Relaxed structures: Ti8CN3

Hydrostatic pressure was applied to Ti8CN3. The atoms and the lattice relaxed at each pressure.

Ti8CN3 (C222), at 4 GPa, relaxed in PBEsol (Quantum ESPRESSO):
{"group": "C222", "cell": {"a": 5.808, "b": 8.712, "c": 5.81}, "sites": [["C", "2a", 0, 0, 0], ["N", "2c", 0, 0.5, 0.5], ["N", "4k", 0.25, 0.25, 0.7496], ["Ti", "4g", 0, 0.2352, 0], ["Ti", "4h", 0, 0.267, 0.5], ["Ti", "8l", 0.2497, 0.4828, 0.7486]]}

Ti8CN3 (C222), at 8 GPa, relaxed in PBEsol (Quantum ESPRESSO):
{"group": "C222", "cell": {"a": 5.778, "b": 8.635, "c": 5.78}, "sites": [["C", "2a", 0, 0, 0], ["N", "2c", 0, 0.5, 0.5], ["N", "4k", 0.25, 0.25, 0.7496], ["Ti", "4g", 0, 0.2362, 0], ["Ti", "4h", 0, 0.2659, 0.5], ["Ti", "8l", 0.2497, 0.4839, 0.7486]]}

Ti8CN3 (C222), at 12 GPa, relaxed in PBEsol (Quantum ESPRESSO):
{"group": "C222", "cell": {"a": 5.751, "b": 8.563, "c": 5.752}, "sites": [["C", "2a", 0, 0, 0], ["N", "2c", 0, 0.5, 0.5], ["N", "4k", 0.25, 0.25, 0.7496], ["Ti", "4g", 0, 0.2372, 0], ["Ti", "4h", 0, 0.2649, 0.5], ["Ti", "8l", 0.2496, 0.4849, 0.7485]]}
